Computed properties of CaGa2Si2 (I4/mmm)

This crystal was built from CaGa4 (C2/m) by replacing 50% of the Ga by Si in an ordered pattern.

Method
Structure relaxed by PBE in the program VASP. Relaxed separately: the machine-learned potential MACE-MPA-0.

Computing times, on virtual CPUs of a shared server
Method | k-points | One run
PBE (VASP) | 9×9×7 | 4.2 min on 1 CPU
revTPSS (VASP) | 9×9×7 | 4.4 min on 4 CPUs
MACE-MPA-0 | n/a | under 1 s on 1 CPU
One run is the wall time to compute the 5-atom cell from scratch, at fixed geometry with those k-points, plus any analysis of its bands, orbitals and charges, which differs between methods.

A machine-learned potential finds that this structure, once disturbed, distorts and gains at least 25 meV per atom. The density of states is a broadened average over interpolated bands, and can be 20% or more from the value at the Fermi level itself.

Structure
data_CaGa2Si2
_symmetry_space_group_name_H-M 'I4/mmm'
_symmetry_Int_Tables_number 139
_cell_length_a 4.563
_cell_length_b 4.563
_cell_length_c 9.636
_cell_angle_alpha 90
_cell_angle_beta 90
_cell_angle_gamma 90
loop_
_atom_site_label
_atom_site_fract_x
_atom_site_fract_y
_atom_site_fract_z
Ca1 0 0 0
Ga1 0 0 0.3704
Si1 0 0.5 0.25

Properties
Formation energy (eV/atom): PBE gives −0.149, MACE-MPA-0 gives −0.159
Volume per atom (Å³): PBE gives 20.06, MACE-MPA-0 gives 20.18
Density of states within 0.4 eV of E_F (states/eV per atom): PBE gives 0.34

It has no band gap in PBE, and the states at the Fermi level are mainly Si p and Ga p.

Stability
At 0 K, MACE-MPA-0 finds it unstable against strain.